Relaxed structures: Cd4Mg2STe5

In Cd4Mg2STe5, every Mg atom was replaced by Be or Zn. Each began in the structure of Cd4Mg2STe5, and the atoms and the lattice relaxed within its symmetry.

Cd4Mg2STe5 (P3m1), relaxed in r2SCAN-L (VASP):
{"group": "P3m1", "cell": {"a": 4.519, "c": 22.277}, "sites": [["Cd", "1a", 0, 0, 0.5101], ["Cd", "1b", "1/3", "2/3", 0.161], ["Cd", "1b", "1/3", "2/3", 0.6847], ["Cd", "1c", "2/3", "1/3", 0.3356], ["Mg", "1a", 0, 0, 0.9882], ["Mg", "1c", "2/3", "1/3", 0.822], ["S", "1b", "1/3", "2/3", 0.7994], ["Te", "1a", 0, 0, 0.1134], ["Te", "1a", 0, 0, 0.6373], ["Te", "1b", "1/3", "2/3", 0.2885], ["Te", "1c", "2/3", "1/3", 0.4631], ["Te", "1c", "2/3", "1/3", 0.9467]]}

Cd4Mg2STe5 (P3m1), relaxed in LDA (CP2K):
{"group": "P3m1", "cell": {"a": 4.472, "c": 21.926}, "sites": [["Cd", "1a", 0, 0, 0.5084], ["Cd", "1b", "1/3", "2/3", 0.1634], ["Cd", "1b", "1/3", "2/3", 0.6818], ["Cd", "1c", "2/3", "1/3", 0.3358], ["Mg", "1a", 0, 0, 0.9912], ["Mg", "1c", "2/3", "1/3", 0.8196], ["S", "1b", "1/3", "2/3", 0.7964], ["Te", "1a", 0, 0, 0.1178], ["Te", "1a", 0, 0, 0.6355], ["Te", "1b", "1/3", "2/3", 0.2904], ["Te", "1c", "2/3", "1/3", 0.4629], ["Te", "1c", "2/3", "1/3", 0.9468]]}

Cd4Be2STe5 (P3m1), unstable to distortion according to a learned potential, relaxed in PBEsol (our DFT code):
{"group": "P3m1", "cell": {"a": 4.292, "c": 21.533}, "sites": [["Be", "1a", 0, 0, 0.9812], ["Be", "1c", "2/3", "1/3", 0.8375], ["Cd", "1a", 0, 0, 0.5153], ["Cd", "1b", "1/3", "2/3", 0.1481], ["Cd", "1b", "1/3", "2/3", 0.6991], ["Cd", "1c", "2/3", "1/3", 0.3317], ["S", "1b", "1/3", "2/3", 0.8155], ["Te", "1a", 0, 0, 0.093], ["Te", "1a", 0, 0, 0.6435], ["Te", "1b", "1/3", "2/3", 0.2762], ["Te", "1c", "2/3", "1/3", 0.4599], ["Te", "1c", "2/3", "1/3", 0.9489]]}

Cd4Be2STe5 (P3m1), unstable to distortion according to a learned potential, relaxed in r2SCAN-L (VASP):
{"group": "P3m1", "cell": {"a": 4.337, "c": 21.852}, "sites": [["Be", "1a", 0, 0, 0.9813], ["Be", "1c", "2/3", "1/3", 0.8389], ["Cd", "1a", 0, 0, 0.5156], ["Cd", "1b", "1/3", "2/3", 0.1478], ["Cd", "1b", "1/3", "2/3", 0.6997], ["Cd", "1c", "2/3", "1/3", 0.3317], ["S", "1b", "1/3", "2/3", 0.8158], ["Te", "1a", 0, 0, 0.092], ["Te", "1a", 0, 0, 0.6436], ["Te", "1b", "1/3", "2/3", 0.2756], ["Te", "1c", "2/3", "1/3", 0.4596], ["Te", "1c", "2/3", "1/3", 0.9486]]}

Cd4Zn2STe5 (P3m1), unstable to distortion according to a learned potential, relaxed in LDA (CP2K):
{"group": "P3m1", "cell": {"a": 4.377, "c": 21.638}, "sites": [["Cd", "1a", 0, 0, 0.5119], ["Cd", "1b", "1/3", "2/3", 0.1557], ["Cd", "1b", "1/3", "2/3", 0.69], ["Cd", "1c", "2/3", "1/3", 0.3338], ["S", "1b", "1/3", "2/3", 0.806], ["Te", "1a", 0, 0, 0.1055], ["Te", "1a", 0, 0, 0.6397], ["Te", "1b", "1/3", "2/3", 0.2835], ["Te", "1c", "2/3", "1/3", 0.4616], ["Te", "1c", "2/3", "1/3", 0.9487], ["Zn", "1a", 0, 0, 0.9852], ["Zn", "1c", "2/3", "1/3", 0.8284]]}
